Relaxed structures: CuPtF6

In CuPtF6, one Pt atom in 4 was replaced by V, Rh or Bi. All runs used one cell of 32 atoms, in which the atoms and the lattice relaxed.

V substituting for Pt in CuPtF6 (R-3), 1 in 4, spin-polarized, relaxed in r2SCAN:
{"group": "R-3", "cell": {"a": 9.906, "c": 13.719}, "sites": [["Cu", "3a", 0, 0, 0], ["Cu", "9e", 0, 0.5, 0], ["F", "18f", 0.0001, 0.8521, 0.4241], ["F", "18f", 0.0002, 0.1799, 0.2501], ["F", "18f", 0.001, 0.3209, 0.7491], ["F", "18f", 0.0097, 0.1683, 0.9154], ["Pt", "9d", 0, 0.5, 0.5], ["V", "3b", 0, 0, 0.5]]}

V substituting for Pt in CuPtF6 (R-3), 1 in 4, spin-polarized, relaxed in PBEsol:
{"group": "R-3", "cell": {"a": 10.004, "c": 13.659}, "sites": [["Cu", "3a", 0, 0, 0], ["Cu", "9e", 0, 0.5, 0], ["F", "18f", 0.0006, 0.819, 0.7503], ["F", "18f", 0.0017, 0.3197, 0.7495], ["F", "18f", 0.0042, 0.8557, 0.424], ["F", "18f", 0.0124, 0.1692, 0.9154], ["Pt", "9d", 0, 0.5, 0.5], ["V", "3b", 0, 0, 0.5]]}

Rh substituting for Pt in CuPtF6 (R-3), 1 in 4, spin-polarized, relaxed in r2SCAN:
{"group": "R-3", "cell": {"a": 9.827, "c": 13.643}, "sites": [["Cu", "3a", 0, 0, 0], ["Cu", "9e", 0, 0.5, 0], ["F", "18f", 0.0012, 0.34, 0.4173], ["F", "18f", 0.0049, 0.8317, 0.7508], ["F", "18f", 0.0082, 0.169, 0.9161], ["F", "18f", 0.0175, 0.8461, 0.4162], ["Pt", "9d", 0, 0.5, 0.5], ["Rh", "3b", 0, 0, 0.5]]}

Rh substituting for Pt in CuPtF6 (R-3), 1 in 4, spin-polarized, relaxed in PBEsol:
{"group": "R-3", "cell": {"a": 9.918, "c": 13.654}, "sites": [["Cu", "3a", 0, 0, 0], ["Cu", "9e", 0, 0.5, 0], ["F", "18f", 0.0045, 0.8281, 0.7508], ["F", "18f", 0.0051, 0.3437, 0.4168], ["F", "18f", 0.01, 0.17, 0.9156], ["F", "18f", 0.016, 0.8487, 0.4187], ["Pt", "9d", 0, 0.5, 0.5], ["Rh", "3b", 0, 0, 0.5]]}

Bi substituting for Pt in CuPtF6 (R-3), 1 in 4, spin-polarized, relaxed in r2SCAN:
{"group": "R-3", "cell": {"a": 9.932, "c": 14.152}, "sites": [["Bi", "3b", 0, 0, 0.5], ["Cu", "3a", 0, 0, 0], ["Cu", "9e", 0, 0.5, 0], ["F", "18f", 0.0047, 0.6604, 0.9049], ["F", "18f", 0.0067, 0.8304, 0.7526], ["F", "18f", 0.007, 0.8257, 0.402], ["F", "18f", 0.0209, 0.1726, 0.9193], ["Pt", "9d", 0, 0.5, 0.5]]}

Bi substituting for Pt in CuPtF6 (R-3), 1 in 4, spin-polarized, relaxed in PBEsol:
{"group": "R-3", "cell": {"a": 10.08, "c": 14.069}, "sites": [["Bi", "3b", 0, 0, 0.5], ["Cu", "3a", 0, 0, 0], ["Cu", "9e", 0, 0.5, 0], ["F", "18f", 0.0036, 0.6793, 0.2391], ["F", "18f", 0.009, 0.8289, 0.7519], ["F", "18f", 0.0123, 0.8299, 0.4041], ["F", "18f", 0.0228, 0.1734, 0.9183], ["Pt", "9d", 0, 0.5, 0.5]]}
